Relaxed structures: Sr2TiSnO6

In Sr2TiSnO6, every Sr atom was replaced by Ca, Ba or Pb. Each began in the structure of Sr2TiSnO6, and the atoms and the lattice relaxed within its symmetry.

Ba2TiSnO6 (P4/mmm), held on the lattice of Sr2TiSnO6, relaxed in PBE (VASP):
{"group": "P4/mmm", "cell": {"a": 4.036, "c": 8.034}, "sites": [["Ba", "2g", 0, 0, 0.2429], ["O", "2e", 0, 0.5, 0.5], ["O", "2f", 0, 0.5, 0], ["O", "2h", 0.5, 0.5, 0.2409], ["Sn", "1d", 0.5, 0.5, 0.5], ["Ti", "1c", 0.5, 0.5, 0]]}
